Ga2SbTe2Se2 (Cm)

This crystal was derived from Ga2SbS4 (I4/m) by replacing S by Se, then replacing 50% of the Se by Te in an ordered pattern.

Our DFT code relaxed the cell in r2SCAN, with our DFT code's soft PAW datasets, plane waves to 500 eV, Gaussian smearing of 0.1 eV. A copy was also relaxed with the hybrid HSE06 (our DFT code), PBEsol (our DFT code) and the machine-learned potential PET-MAD-S 1.6.

Computing times, on virtual CPUs of a shared AMD EPYC server
Method | k-points | One run
r2SCAN (our DFT code) | 8×8×8 | 2.2 min on 2 CPUs
PBEsol (our DFT code) | 8×8×8 | 2.7 min on 1 CPU
MVS (VASP) | 8×8×8 | not given
LAK (VASP) | 8×8×8 | not given
HSE06 (our DFT code) | 7×7×7 | 2.4 min on 12 CPUs
PET-MAD-S 1.6 | n/a | under 1 s on 1 CPU
One run is the wall time to compute the 7-atom cell from scratch, at fixed geometry with those k-points, plus any analysis of its bands, orbitals and charges, which differs between methods.

HSE06 tends to make a metal's bands too wide and its moments too large, so a GGA is often nearer to measurement. The density of states is a broadened average over interpolated bands, and can be 20% or more from the value at the Fermi level itself.

Method | Formation energy (eV/atom) | Volume per atom (Å³) | Density of states within 0.4 eV of E_F (states/eV per atom)
r2SCAN | −0.308 | 30.16 | 0.43
HSE06 | −0.292 | 30.08 | 0.38
PBEsol | −0.227 | 27.65 | 0.43
PET-MAD-S 1.6 | −0.327 | 30.49 | n/a

It has no band gap in r2SCAN. It has none in HSE06 either.

At 0 K, r2SCAN finds it unstable, with imaginary vibration at the zone centre (down to 72i cm⁻¹).

The crystal is monoclinic (Cm). Its primitive cell in extended XYZ format, in Å:
7
Lattice="4.0195 -4.0155 3.2795 -4.0195 4.0155 3.2795 -4.0078 -4.0037 -3.2795" pbc="T T T"
Se -2.683 -1.284 0
Se -2.661 1.258 3.279
Te -1.368 -2.52 3.28
Te -1.426 -5.443 0
Ga 0.077 -4.004 1.64
Ga -3.942 0.011 1.64
Sb -0.021 -0.029 0